Relaxed structures: Cu2HgPbS4

Biaxial strain was applied to Cu2HgPbS4 in the (001) plane. Positive strain is tensile. The atoms and the rest of the lattice relaxed, so that the only stress is the imposed one.

Cu2HgPbS4 (I-42m), relaxed in optB86b-vdW (VASP):
{"group": "I-42m", "cell": {"a": 5.643, "c": 11.27}, "sites": [["Cu", "4d", 0, 0.5, 0.25], ["Hg", "2a", 0, 0, 0], ["Pb", "2b", 0, 0, 0.5], ["S", "8i", 0.2451, 0.2451, 0.149]]}

Cu2HgPbS4 (I-42m), relaxed in HSE06 (our DFT code):
{"group": "I-42m", "cell": {"a": 5.662, "c": 11.108}, "sites": [["Cu", "4d", 0, 0.5, 0.25], ["Hg", "2a", 0, 0, 0], ["Pb", "2b", 0, 0, 0.5], ["S", "8i", 0.2476, 0.2476, 0.6418]]}

Cu2HgPbS4 (I-42m), relaxed in HSEsol (our DFT code):
{"group": "I-42m", "cell": {"a": 5.588, "c": 10.974}, "sites": [["Cu", "4d", 0, 0.5, 0.25], ["Hg", "2a", 0, 0, 0], ["Pb", "2b", 0, 0, 0.5], ["S", "8i", 0.2485, 0.2485, 0.6429]]}

Cu2HgPbS4 (I-42m), relaxed in WC (SIESTA):
{"group": "I-42m", "cell": {"a": 5.636, "c": 11.139}, "sites": [["Cu", "4d", 0, 0.5, 0.25], ["Hg", "2a", 0, 0, 0], ["Pb", "2b", 0, 0, 0.5], ["S", "8i", 0.2437, 0.2437, 0.1488]]}

Cu2HgPbS4 (I-42m), -1% biaxial strain in the (001) plane, relaxed in r2SCAN (our DFT code):
{"group": "I-42m", "cell": {"a": 5.571, "c": 11.372}, "sites": [["Cu", "4d", 0, 0.5, 0.25], ["Hg", "2a", 0, 0, 0], ["Pb", "2b", 0, 0, 0.5], ["S", "8i", 0.2469, 0.2469, 0.147]]}

Cu2HgPbS4 (I-42m), -1% biaxial strain in the (001) plane, relaxed in PBEsol (our DFT code):
{"group": "I-42m", "cell": {"a": 5.515, "c": 11.314}, "sites": [["Cu", "4d", 0, 0.5, 0.25], ["Hg", "2a", 0, 0, 0], ["Pb", "2b", 0, 0, 0.5], ["S", "8i", 0.2446, 0.2446, 0.1482]]}

Cu2HgPbS4 (I-42m), -1% biaxial strain in the (001) plane, relaxed in r2SCAN+rVV10 (our DFT code):
{"group": "I-42m", "cell": {"a": 5.543, "c": 11.316}, "sites": [["Cu", "4d", 0, 0.5, 0.25], ["Hg", "2a", 0, 0, 0], ["Pb", "2b", 0, 0, 0.5], ["S", "8i", 0.2469, 0.2469, 0.1471]]}

Cu2HgPbS4 (I-42m), -1% biaxial strain in the (001) plane, relaxed in HSE06 (our DFT code):
{"group": "I-42m", "cell": {"a": 5.603, "c": 11.257}, "sites": [["Cu", "4d", 0, 0.5, 0.25], ["Hg", "2a", 0, 0, 0], ["Pb", "2b", 0, 0, 0.5], ["S", "8i", 0.2479, 0.2479, 0.6414]]}

Cu2HgPbS4 (I-42m), +1% biaxial strain in the (001) plane, relaxed in r2SCAN (our DFT code):
{"group": "I-42m", "cell": {"a": 5.684, "c": 11.057}, "sites": [["Cu", "4d", 0, 0.5, 0.25], ["Hg", "2a", 0, 0, 0], ["Pb", "2b", 0, 0, 0.5], ["S", "8i", 0.2473, 0.2473, 0.1478]]}

Cu2HgPbS4 (I-42m), +1% biaxial strain in the (001) plane, relaxed in PBEsol (our DFT code):
{"group": "I-42m", "cell": {"a": 5.627, "c": 10.997}, "sites": [["Cu", "4d", 0, 0.5, 0.25], ["Hg", "2a", 0, 0, 0], ["Pb", "2b", 0, 0, 0.5], ["S", "8i", 0.2451, 0.2451, 0.1491]]}

Cu2HgPbS4 (I-42m), +1% biaxial strain in the (001) plane, relaxed in r2SCAN+rVV10 (our DFT code):
{"group": "I-42m", "cell": {"a": 5.655, "c": 10.994}, "sites": [["Cu", "4d", 0, 0.5, 0.25], ["Hg", "2a", 0, 0, 0], ["Pb", "2b", 0, 0, 0.5], ["S", "8i", 0.2473, 0.2473, 0.148]]}

Cu2HgPbS4 (I-42m), +1% biaxial strain in the (001) plane, relaxed in HSE06 (our DFT code):
{"group": "I-42m", "cell": {"a": 5.717, "c": 10.965}, "sites": [["Cu", "4d", 0, 0.5, 0.25], ["Hg", "2a", 0, 0, 0], ["Pb", "2b", 0, 0, 0.5], ["S", "8i", 0.2474, 0.2474, 0.6421]]}

Cu2HgPbS4 (I-42m), +2% biaxial strain in the (001) plane, relaxed in r2SCAN (our DFT code):
{"group": "I-42m", "cell": {"a": 5.74, "c": 10.899}, "sites": [["Cu", "4d", 0, 0.5, 0.25], ["Hg", "2a", 0, 0, 0], ["Pb", "2b", 0, 0, 0.5], ["S", "8i", 0.2474, 0.2474, 0.1483]]}

Cu2HgPbS4 (I-42m), +2% biaxial strain in the (001) plane, relaxed in PBEsol (our DFT code):
{"group": "I-42m", "cell": {"a": 5.682, "c": 10.837}, "sites": [["Cu", "4d", 0, 0.5, 0.25], ["Hg", "2a", 0, 0, 0], ["Pb", "2b", 0, 0, 0.5], ["S", "8i", 0.2452, 0.2452, 0.1496]]}

Cu2HgPbS4 (I-42m), +2% biaxial strain in the (001) plane, relaxed in optB86b-vdW (VASP):
{"group": "I-42m", "cell": {"a": 5.756, "c": 10.932}, "sites": [["Cu", "4d", 0, 0.5, 0.25], ["Hg", "2a", 0, 0, 0], ["Pb", "2b", 0, 0, 0.5], ["S", "8i", 0.2455, 0.2455, 0.15]]}

Cu2HgPbS4 (I-42m), +2% biaxial strain in the (001) plane, relaxed in r2SCAN+rVV10 (our DFT code):
{"group": "I-42m", "cell": {"a": 5.71, "c": 10.831}, "sites": [["Cu", "4d", 0, 0.5, 0.25], ["Hg", "2a", 0, 0, 0], ["Pb", "2b", 0, 0, 0.5], ["S", "8i", 0.2475, 0.2475, 0.1484]]}

Cu2HgPbS4 (I-42m), +2% biaxial strain in the (001) plane, relaxed in mBEEF (VASP):
{"group": "I-42m", "cell": {"a": 5.747, "c": 10.955}, "sites": [["Cu", "4d", 0, 0.5, 0.25], ["Hg", "2a", 0, 0, 0], ["Pb", "2b", 0, 0, 0.5], ["S", "8i", 0.2486, 0.2486, 0.146]]}

Cu2HgPbS4 (I-42m), +2% biaxial strain in the (001) plane, relaxed in HSE06 (our DFT code):
{"group": "I-42m", "cell": {"a": 5.773, "c": 10.818}, "sites": [["Cu", "4d", 0, 0.5, 0.25], ["Hg", "2a", 0, 0, 0], ["Pb", "2b", 0, 0, 0.5], ["S", "8i", 0.2472, 0.2472, 0.6424]]}

Cu2HgPbS4 (I-42m), +2% biaxial strain in the (001) plane, relaxed in HSEsol (our DFT code):
{"group": "I-42m", "cell": {"a": 5.7, "c": 10.67}, "sites": [["Cu", "4d", 0, 0.5, 0.25], ["Hg", "2a", 0, 0, 0], ["Pb", "2b", 0, 0, 0.5], ["S", "8i", 0.2481, 0.2481, 0.6436]]}

Cu2HgPbS4 (I-42m), +2% biaxial strain in the (001) plane, relaxed in WC (SIESTA):
{"group": "I-42m", "cell": {"a": 5.748, "c": 10.809}, "sites": [["Cu", "4d", 0, 0.5, 0.25], ["Hg", "2a", 0, 0, 0], ["Pb", "2b", 0, 0, 0.5], ["S", "8i", 0.244, 0.244, 0.1499]]}

Cu2HgPbS4 (I-42m), +2% biaxial strain in the (001) plane, other dimensions held, relaxed in r2SCAN (our DFT code):
{"group": "I-42m", "cell": {"a": 5.74, "c": 11.215}, "sites": [["Cu", "4d", 0, 0.5, 0.25], ["Hg", "2a", 0, 0, 0], ["Pb", "2b", 0, 0, 0.5], ["S", "8i", 0.247, 0.247, 0.1476]]}

Cu2HgPbS4 (I-42m), +2% biaxial strain in the (001) plane, other dimensions held, relaxed in PBEsol (our DFT code):
{"group": "I-42m", "cell": {"a": 5.682, "c": 11.156}, "sites": [["Cu", "4d", 0, 0.5, 0.25], ["Hg", "2a", 0, 0, 0], ["Pb", "2b", 0, 0, 0.5], ["S", "8i", 0.2448, 0.2448, 0.149]]}

Cu2HgPbS4 (I-42m), +2% biaxial strain in the (001) plane, other dimensions held, relaxed in r2SCAN+rVV10 (our DFT code):
{"group": "I-42m", "cell": {"a": 5.71, "c": 11.156}, "sites": [["Cu", "4d", 0, 0.5, 0.25], ["Hg", "2a", 0, 0, 0], ["Pb", "2b", 0, 0, 0.5], ["S", "8i", 0.247, 0.247, 0.1478]]}

Cu2HgPbS4 (I-42m), +2% biaxial strain in the (001) plane, other dimensions held, relaxed in HSE06 (our DFT code):
{"group": "I-42m", "cell": {"a": 5.773, "c": 11.115}, "sites": [["Cu", "4d", 0, 0.5, 0.25], ["Hg", "2a", 0, 0, 0], ["Pb", "2b", 0, 0, 0.5], ["S", "8i", 0.247, 0.247, 0.6412]]}
